Relaxed structures: K3ClI2

Biaxial strain was applied to K3ClI2 in the (11-20) plane. Positive strain is tensile. Indices refer to the conventional cell of the ordered crystal (P-3m1). The atoms and the rest of the lattice relaxed, so that the only stress is the imposed one.

K3ClI2 (P-3m1), -2.4% biaxial strain in the (11-20) plane, relaxed in r2SCAN:
{"group": "C2/m", "cell": {"a": 8.143, "b": 4.913, "c": 11.57, "beta": 90.0}, "sites": [["Cl", "2d", 0, 0.5, 0.5], ["I", "4i", 0.1654, 0, 0.1805], ["K", "2b", 0, 0.5, 0], ["K", "4i", 0.1691, 0, 0.6396]]}

K3ClI2 (P-3m1), -2.4% biaxial strain in the (11-20) plane, relaxed in PBEsol:
{"group": "C2/m", "cell": {"a": 8.034, "b": 4.852, "c": 11.503, "beta": 90.0}, "sites": [["Cl", "2d", 0, 0.5, 0.5], ["I", "4i", 0.1653, 0, 0.1799], ["K", "2b", 0, 0.5, 0], ["K", "4i", 0.1694, 0, 0.6403]]}

K3ClI2 (P-3m1), -1.2% biaxial strain in the (11-20) plane, relaxed in r2SCAN:
{"group": "C2/m", "cell": {"a": 8.243, "b": 4.864, "c": 11.712, "beta": 90.0}, "sites": [["Cl", "2d", 0, 0.5, 0.5], ["I", "4i", 0.166, 0, 0.1802], ["K", "2b", 0, 0.5, 0], ["K", "4i", 0.168, 0, 0.6401]]}

K3ClI2 (P-3m1), -1.2% biaxial strain in the (11-20) plane, relaxed in PBEsol:
{"group": "C2/m", "cell": {"a": 8.133, "b": 4.801, "c": 11.645, "beta": 90.0}, "sites": [["Cl", "2d", 0, 0.5, 0.5], ["I", "4i", 0.1659, 0, 0.1796], ["K", "2b", 0, 0.5, 0], ["K", "4i", 0.1682, 0, 0.6408]]}

K3ClI2 (P-3m1), +1.2% biaxial strain in the (11-20) plane, relaxed in r2SCAN:
{"group": "C2/m", "cell": {"a": 8.443, "b": 4.772, "c": 11.996, "beta": 90.0}, "sites": [["Cl", "2a", 0, 0, 0], ["I", "4i", 0.1675, 0.5, 0.6796], ["K", "2c", 0, 0, 0.5], ["K", "4i", 0.1649, 0.5, 0.1412]]}

K3ClI2 (P-3m1), +1.2% biaxial strain in the (11-20) plane, relaxed in PBEsol:
{"group": "C2/m", "cell": {"a": 8.33, "b": 4.705, "c": 11.927, "beta": 90.0}, "sites": [["Cl", "2a", 0, 0, 0], ["I", "4i", 0.1676, 0.5, 0.6791], ["K", "2c", 0, 0, 0.5], ["K", "4i", 0.1648, 0.5, 0.1419]]}

K3ClI2 (P-3m1), +2.4% biaxial strain in the (11-20) plane, relaxed in r2SCAN:
{"group": "C2/m", "cell": {"a": 8.543, "b": 4.728, "c": 12.139, "beta": 90.0}, "sites": [["Cl", "2a", 0, 0, 0], ["I", "4i", 0.1686, 0.5, 0.6793], ["K", "2c", 0, 0, 0.5], ["K", "4i", 0.1628, 0.5, 0.1419]]}

K3ClI2 (P-3m1), +2.4% biaxial strain in the (11-20) plane, relaxed in PBEsol:
{"group": "C2/m", "cell": {"a": 8.429, "b": 4.661, "c": 12.069, "beta": 90.0}, "sites": [["Cl", "2a", 0, 0, 0], ["I", "4i", 0.1688, 0.5, 0.6788], ["K", "2c", 0, 0, 0.5], ["K", "4i", 0.1623, 0.5, 0.1425]]}

K3ClI2 (P-3m1), +2.4% biaxial strain in the (11-20) plane, other dimensions held, relaxed in r2SCAN:
{"group": "C2/m", "cell": {"a": 8.543, "b": 4.817, "c": 12.139, "beta": 90.0}, "sites": [["Cl", "2a", 0, 0, 0], ["I", "4i", 0.1678, 0.5, 0.6792], ["K", "2c", 0, 0, 0.5], ["K", "4i", 0.1643, 0.5, 0.142]]}

K3ClI2 (P-3m1), +2.4% biaxial strain in the (11-20) plane, other dimensions held, relaxed in PBEsol:
{"group": "C2/m", "cell": {"a": 8.429, "b": 4.752, "c": 12.069, "beta": 90.0}, "sites": [["Cl", "2a", 0, 0, 0], ["I", "4i", 0.1679, 0.5, 0.6787], ["K", "2c", 0, 0, 0.5], ["K", "4i", 0.1641, 0.5, 0.1427]]}
